Relaxed structures: In4AlGaAs2Sb4

Biaxial strain was applied to In4AlGaAs2Sb4 in the (010) plane. Positive strain is tensile. Indices refer to the conventional cell of the ordered crystal (Cm). The atoms and the rest of the lattice relaxed, so that the only stress is the imposed one.

In4AlGaAs2Sb4 (Cm), -1% biaxial strain in the (010) plane, relaxed in PBEsol (VASP):
{"group": "Cm", "cell": {"a": 7.557, "b": 13.376, "c": 7.559, "beta": 109.72}, "sites": [["Al", "2a", 0.4886, 0, 0.5114], ["As", "2a", 0.1355, 0, 0.3619], ["As", "2a", 0.1379, 0.5, 0.8644], ["Ga", "2a", 0.4921, 0.5, 0.0078], ["In", "4b", 0.0061, 0.1561, 0.4926], ["In", "4b", 0.0076, 0.3437, 0.994], ["Sb", "4b", 0.1165, 0.3404, 0.3835], ["Sb", "4b", 0.1177, 0.1596, 0.8823]]}

In4AlGaAs2Sb4 (Cm), -0.5% biaxial strain in the (010) plane, relaxed in PBEsol (VASP):
{"group": "Cm", "cell": {"a": 7.595, "b": 13.328, "c": 7.597, "beta": 109.72}, "sites": [["Al", "2a", 0.4884, 0, 0.5116], ["As", "2a", 0.1358, 0, 0.3618], ["As", "2a", 0.1381, 0.5, 0.8641], ["Ga", "2a", 0.4919, 0.5, 0.0081], ["In", "4b", 0.0058, 0.156, 0.493], ["In", "4b", 0.0071, 0.3438, 0.9944], ["Sb", "4b", 0.1171, 0.3405, 0.383], ["Sb", "4b", 0.118, 0.1596, 0.8819]]}

In4AlGaAs2Sb4 (Cm), +0.5% biaxial strain in the (010) plane, relaxed in PBEsol (VASP):
{"group": "Cm", "cell": {"a": 7.671, "b": 13.238, "c": 7.673, "beta": 109.72}, "sites": [["Al", "2a", 0.012, 0.5, 0.4879], ["As", "2a", 0.3617, 0, 0.1363], ["As", "2a", 0.3636, 0.5, 0.6383], ["Ga", "2a", 0.0084, 0, 0.9914], ["In", "4b", 0.494, 0.156, 0.0048], ["In", "4b", 0.4949, 0.344, 0.5062], ["Sb", "4b", 0.3814, 0.3405, 0.119], ["Sb", "4b", 0.3819, 0.1593, 0.6179]]}

In4AlGaAs2Sb4 (Cm), +1% biaxial strain in the (010) plane, relaxed in PBEsol (VASP):
{"group": "Cm", "cell": {"a": 7.709, "b": 13.196, "c": 7.712, "beta": 109.72}, "sites": [["Al", "2a", 0.0122, 0.5, 0.4877], ["As", "2a", 0.3616, 0, 0.1366], ["As", "2a", 0.3634, 0.5, 0.6384], ["Ga", "2a", 0.0085, 0, 0.9912], ["In", "4b", 0.4944, 0.156, 0.0045], ["In", "4b", 0.4952, 0.344, 0.5059], ["Sb", "4b", 0.381, 0.3405, 0.1194], ["Sb", "4b", 0.3815, 0.1591, 0.6184]]}

In4AlGaAs2Sb4 (Cm), +1% biaxial strain in the (010) plane, other dimensions held, relaxed in PBEsol (VASP):
{"group": "Cm", "cell": {"a": 7.709, "b": 13.282, "c": 7.712, "beta": 109.72}, "sites": [["Al", "2a", 0.0118, 0.5, 0.488], ["As", "2a", 0.362, 0, 0.1363], ["As", "2a", 0.3637, 0.5, 0.638], ["Ga", "2a", 0.0082, 0, 0.9915], ["In", "4b", 0.4941, 0.156, 0.0047], ["In", "4b", 0.495, 0.3439, 0.5061], ["Sb", "4b", 0.3813, 0.3404, 0.1191], ["Sb", "4b", 0.3818, 0.1593, 0.6181]]}
